Orthorhombic TeGeO4 from first principles

The starting structure is that of GeO2 (P4_2/mnm), with 1/2 of the Ge replaced by Te in one ordered arrangement.

How was it computed?
Quantum ESPRESSO relaxed the cell in PBEsol, with PseudoDojo 0.4.1 norm-conserving PBEsol pseudopotentials, cutoffs of 80 Ry for the orbitals and 320 Ry for the density, and Gaussian smearing of 0.02 eV. That geometry also served for r2SCAN+rVV10 (VASP). A copy was also relaxed with the machine-learned potential SevenNet-l3i5.

Computing times, on virtual CPUs of a shared server
Method | k-points | One run
PBEsol (Quantum ESPRESSO) | 6×6×9 | 2.3 min on 4 CPUs
r2SCAN+rVV10 (VASP) | 6×6×9 | not given
SevenNet-l3i5 | n/a | under 1 s on 1 CPU
One run is the wall time to compute the 6-atom cell from scratch, at fixed geometry with those k-points, plus any analysis of its bands, orbitals and charges, which differs between methods.

A machine-learned potential finds that this structure, once disturbed, distorts and gains at least 55 meV per atom. Spin-orbit coupling is left out of the properties listed below, though the crystal holds Te.

Where are the atoms?
The crystal is orthorhombic (Cmmm). Its primitive cell in fractional coordinates:
a, b, c = 4.799, 4.799, 3.105 Å; α, β, γ = 90°, 90°, 89.57°
O 0.2794 0.7206 0
O 0.8229 0.8229 0.5
O 0.7206 0.2794 0
O 0.1771 0.1771 0.5
Ge 0 0 0
Te 0.5 0.5 0.5

What does the calculation predict?
Property | Method and value
Band gap (eV) | PBEsol gives 0.50, r2SCAN+rVV10 gives 0.71
Formation energy (eV/atom) | PBEsol gives −1.161, SevenNet-l3i5 gives −1.128
Volume per atom (Å³) | PBEsol gives 11.92, SevenNet-l3i5 gives 12.06
Bulk modulus (GPa) | SevenNet-l3i5 gives 179
Harmonic-mean electron mass (m_e) | r2SCAN+rVV10 gives 0.817
Harmonic-mean hole mass (m_e) | r2SCAN+rVV10 gives 0.56

In PBEsol the gap is indirect; the valence edge is mainly O p and Te s; the conduction edge is mainly Te p and O p. In GPAW, PBEsol gives a band gap of 0.42 eV.

What is known of its stability?
At 0 K, SevenNet-l3i5 finds it unstable, with imaginary vibration in a supercell of 48 atoms (down to 270i cm⁻¹).